Relaxed structures: TiIrSi2

Biaxial strain was applied to TiIrSi2 in the (001) plane. Positive strain is tensile. Indices refer to the conventional cell of the ordered crystal (P21/m). The atoms and the rest of the lattice relaxed, so that the only stress is the imposed one.

TiIrSi2 (P21/m), relaxed in r2SCAN (VASP):
{"group": "P2_1/m", "cell": {"a": 4.685, "b": 3.982, "c": 6.163, "beta": 99.93}, "sites": [["Ir", "2e", 0.1941, 0.25, 0.7959], ["Si", "2e", 0.1609, 0.75, 0.55], ["Si", "2e", 0.2655, 0.75, 0.0237], ["Ti", "2e", 0.3189, 0.25, 0.3068]]}

TiIrSi2 (P21/m), -1% biaxial strain in the (001) plane, relaxed in r2SCAN (VASP):
{"group": "P2_1/m", "cell": {"a": 4.638, "b": 3.942, "c": 6.239, "beta": 99.76}, "sites": [["Ir", "2e", 0.1937, 0.25, 0.7965], ["Si", "2e", 0.1602, 0.75, 0.5474], ["Si", "2e", 0.2658, 0.75, 0.0237], ["Ti", "2e", 0.3183, 0.25, 0.3055]]}

TiIrSi2 (P21/m), -1% biaxial strain in the (001) plane, relaxed in PBEsol (VASP):
{"group": "P2_1/m", "cell": {"a": 4.596, "b": 3.951, "c": 6.183, "beta": 99.35}, "sites": [["Ir", "2e", 0.1963, 0.25, 0.7947], ["Si", "2e", 0.1645, 0.75, 0.5451], ["Si", "2e", 0.2619, 0.75, 0.0218], ["Ti", "2e", 0.3156, 0.25, 0.3019]]}

TiIrSi2 (P21/m), +1% biaxial strain in the (001) plane, relaxed in r2SCAN (VASP):
{"group": "P2_1/m", "cell": {"a": 4.732, "b": 4.021, "c": 6.099, "beta": 100.15}, "sites": [["Ir", "2e", 0.1944, 0.25, 0.7956], ["Si", "2e", 0.1616, 0.75, 0.5522], ["Si", "2e", 0.2647, 0.75, 0.0237], ["Ti", "2e", 0.3191, 0.25, 0.3075]]}

TiIrSi2 (P21/m), +1% biaxial strain in the (001) plane, relaxed in PBEsol (VASP):
{"group": "P2_1/m", "cell": {"a": 4.689, "b": 4.031, "c": 6.044, "beta": 99.72}, "sites": [["Ir", "2e", 0.1966, 0.25, 0.7938], ["Si", "2e", 0.1657, 0.75, 0.5496], ["Si", "2e", 0.261, 0.75, 0.0222], ["Ti", "2e", 0.3164, 0.25, 0.3039]]}

TiIrSi2 (P21/m), +2% biaxial strain in the (001) plane, relaxed in r2SCAN (VASP):
{"group": "P2_1/m", "cell": {"a": 4.779, "b": 4.061, "c": 6.041, "beta": 100.41}, "sites": [["Ir", "2e", 0.1945, 0.25, 0.7954], ["Si", "2e", 0.1626, 0.75, 0.5541], ["Si", "2e", 0.2636, 0.75, 0.0235], ["Ti", "2e", 0.3188, 0.25, 0.3077]]}

TiIrSi2 (P21/m), +2% biaxial strain in the (001) plane, relaxed in PBEsol (VASP):
{"group": "P2_1/m", "cell": {"a": 4.735, "b": 4.071, "c": 5.989, "beta": 99.93}, "sites": [["Ir", "2e", 0.1967, 0.25, 0.7938], ["Si", "2e", 0.1663, 0.75, 0.5513], ["Si", "2e", 0.2602, 0.75, 0.0221], ["Ti", "2e", 0.3165, 0.25, 0.3043]]}

TiIrSi2 (P21/m), +2% biaxial strain in the (001) plane, other dimensions held, relaxed in r2SCAN (VASP):
{"group": "P2_1/m", "cell": {"a": 4.779, "b": 4.061, "c": 6.167, "beta": 100.11}, "sites": [["Ir", "2e", 0.1925, 0.25, 0.7962], ["Si", "2e", 0.1599, 0.75, 0.5536], ["Si", "2e", 0.2641, 0.75, 0.0234], ["Ti", "2e", 0.3195, 0.25, 0.308]]}

TiIrSi2 (P21/m), +2% biaxial strain in the (001) plane, other dimensions held, relaxed in PBEsol (VASP):
{"group": "P2_1/m", "cell": {"a": 4.735, "b": 4.071, "c": 6.111, "beta": 99.68}, "sites": [["Ir", "2e", 0.1947, 0.25, 0.7945], ["Si", "2e", 0.1639, 0.75, 0.551], ["Si", "2e", 0.261, 0.75, 0.0218], ["Ti", "2e", 0.317, 0.25, 0.3042]]}
